Tetragonal TiPtCuZn from first principles

This crystal was modelled from TiPtNiZn (I-4m2) by replacing Ni by Cu.

How was it computed?
The geometry is from r2SCAN (our DFT code, 500 eV cutoff) under symmetry constraints. Values from PBEsol (our DFT code) follow a separate relaxation.

Computing times, on virtual CPUs of a shared AMD EPYC server
Method | k-points | One run
r2SCAN (our DFT code) | 12×12×12 | 92 s on 1 CPU
PBEsol (our DFT code) | 12×12×12 | 55 s on 1 CPU
mBEEF (VASP) | 12×12×12 | not given
r2SCAN+rVV10 (VASP) | 12×12×12 | not given
HSE06 (our DFT code) | 10×10×10 | 88 s on 6 CPUs
HISS+SOC (our DFT code) | 10×10×10 | 4.1 min on 16 CPUs
RPA@r2SCAN (VASP) | n/a | not given
One run is the wall time to compute the 4-atom cell from scratch, at fixed geometry with those k-points, plus any analysis of its bands, orbitals and charges, which differs between methods. The RPA's time for a cell covers about twenty starts of its program, on the primitive cell and several k-meshes, which count as one run.

The cell's proportions changed by 35% as it relaxed. To within 0.02 Å, the relaxed crystal has the higher symmetry F-43m. A machine-learned potential finds that this structure, once disturbed, distorts and gains at least 16 meV per atom. In a test of crystals so near a higher symmetry, about one in twenty had stopped over 1 meV per atom short of its minimum. The plasma energy is the unscreened one, from the bands' slopes on the Fermi surface, which was sampled on a fine grid of its own, and not on the k-mesh. It is not the plasmon's energy, which is shifted by transitions between bands. Among metals that have been measured, Drude fits to optical data mostly come within 10% of such values for simple and noble metals. They are up to about 40% lower for transition metals and their compounds, and lower still for strongly correlated ones. The mean over directions is a root mean square. Spin-orbit coupling can matter with Pt: in tests on metals with 5d elements, it lowered the plasma energy by 5% typically and 17% at most. The product ρλ of resistivity and mean free path follows from the Fermi surface alone, which was sampled on a fine grid of its own, and not on the k-mesh. It assumes one mean free path λ for all electrons, and gives neither ρ nor λ by itself. The smaller it is, the less resistivity a thin film's or wire's surfaces add. As a guide to real films it is rough: among metals that have been measured, fits to resistivity against thickness match it for some, and are larger for most, at times tenfold. The mean over directions is a harmonic one. Spin-orbit coupling can matter with Pt: in tests on W and Pt, it raised ρλ by 10 to 25%.

Where are the atoms?
{"space_group": "I-4m2 (No. 119)", "abc_angstrom": [4.306, 4.306, 6.088], "angles": [90, 90, 90], "sites": [["Ti", "2a", 0, 0, 0], ["Cu", "2d", 0.5, 0, 0.25], ["Zn", "2b", 0, 0, 0.5], ["Pt", "2c", 0, 0.5, 0.25]]}

What does the calculation predict?
Property | r2SCAN | PBEsol
Formation energy (eV/atom) | −0.554 | −0.508
Volume per atom (Å³) | 14.11 | 13.90
Drude plasma energy (mean over directions), in eV | 4.06 | 3.94
Resistivity times mean free path, ρλ (mean over directions), in 10⁻¹⁶ Ω m² | 11.0 | 10.8

It has no band gap in r2SCAN. It has none in HSE06 or HISS+SOC either. Local-orbital vdW-DF in the program SIESTA disagrees on the volume per atom, giving 15.15 Å³.

What is known of its stability?
At 0 K, PBEsol finds no imaginary vibration at the zone centre, though the machine-learned potential MACE-MPA-0 finds almost no stiffness against one strain. The RPA's numerical error is about 5 meV per atom in a crystal with a clear gap and 15 in one without, or at times three times that, so it doesn't resolve smaller differences. In RPA@r2SCAN (VASP), at the r2SCAN geometry, this crystal's formation energy from the elements is −0.527 eV/atom.